Relaxed structures: VTaSe4

Films of VTaSe4 were cut with (010) or (100) faces. Each has the bulk's composition, and bare surfaces. Indices refer to the conventional cell of the ordered crystal (Cmmm). On the tetragonal axes of the simpler crystal in which V and Ta aren't told apart, (010) is of the type {110} and (100) is of the type {110}. The in-plane lattice was held at the bulk's, and all atoms relaxed.

The (010) surface of VTaSe4 (Cmmm), 8.9 Å film, spin-polarized, relaxed in PBE (GPAW):
12
Lattice="8.6649 0 0 0 3.5715 0 0 0 21.0788" pbc="T T F"
Se 0 0 6.33
Ta 0 1.786 8.099
Se 2.668 1.786 8.168
Se 5.997 1.786 8.168
V 4.332 0 8.674
Se 0 0 9.985
Se 4.332 0 11.093
V 0 0 12.405
Se 1.665 1.786 12.911
Se 7 1.786 12.911
Ta 4.332 1.786 12.98
Se 4.332 0 14.748

The (100) surface of VTaSe4 (Cmmm), 8.7 Å film, spin-polarized, relaxed in PBE (GPAW):
12
Lattice="8.8584 0 0 0 3.5715 0 0 0 20.7654" pbc="T T F"
Se 4.429 1.786 6.295
Se 1.72 0 7.895
V 4.429 0 7.876
Se 7.138 0 7.895
Ta 0 1.786 8.57
Se 4.429 1.786 9.793
Se 0 1.786 10.972
Ta 4.429 1.786 12.196
V 0 0 12.889
Se 2.709 0 12.871
Se 6.149 0 12.871
Se 0 1.786 14.471
